Relaxed structures: InSb

A uniaxial stress strained InSb along [001]. Positive strain is tensile. The atoms and the rest of the lattice relaxed, so that the only stress is the imposed one.

InSb (Cmcm), -0.8% uniaxial strain along [001], relaxed in PBEsol (VASP):
{"group": "Cmcm", "cell": {"a": 6.022, "b": 6.256, "c": 17.136}, "sites": [["In", "4c", 0, 0.0686, 0.75], ["In", "8f", 0, 0.3936, 0.5858], ["Sb", "4c", 0, 0.4341, 0.25], ["Sb", "8f", 0, 0.1085, 0.0769]]}

InSb (Cmcm), +0.8% uniaxial strain along [001], relaxed in PBEsol (VASP):
{"group": "Cmcm", "cell": {"a": 6.021, "b": 6.222, "c": 17.412}, "sites": [["In", "4c", 0, 0.0604, 0.75], ["In", "8f", 0, 0.3982, 0.5865], ["Sb", "4c", 0, 0.4413, 0.25], ["Sb", "8f", 0, 0.1046, 0.076]]}

InSb (Cmcm), +1.6% uniaxial strain along [001], relaxed in PBEsol (VASP):
{"group": "Cmcm", "cell": {"a": 6.018, "b": 6.209, "c": 17.55}, "sites": [["In", "4c", 0, 0.057, 0.75], ["In", "8f", 0, 0.4002, 0.5868], ["Sb", "4c", 0, 0.4443, 0.25], ["Sb", "8f", 0, 0.1025, 0.0755]]}

InSb (Cmcm), +1.6% uniaxial strain along [001], other dimensions held, relaxed in PBEsol (VASP):
{"group": "Cmcm", "cell": {"a": 6.022, "b": 6.236, "c": 17.55}, "sites": [["In", "4c", 0, 0.0563, 0.75], ["In", "8f", 0, 0.3998, 0.5867], ["Sb", "4c", 0, 0.4453, 0.25], ["Sb", "8f", 0, 0.1032, 0.0754]]}
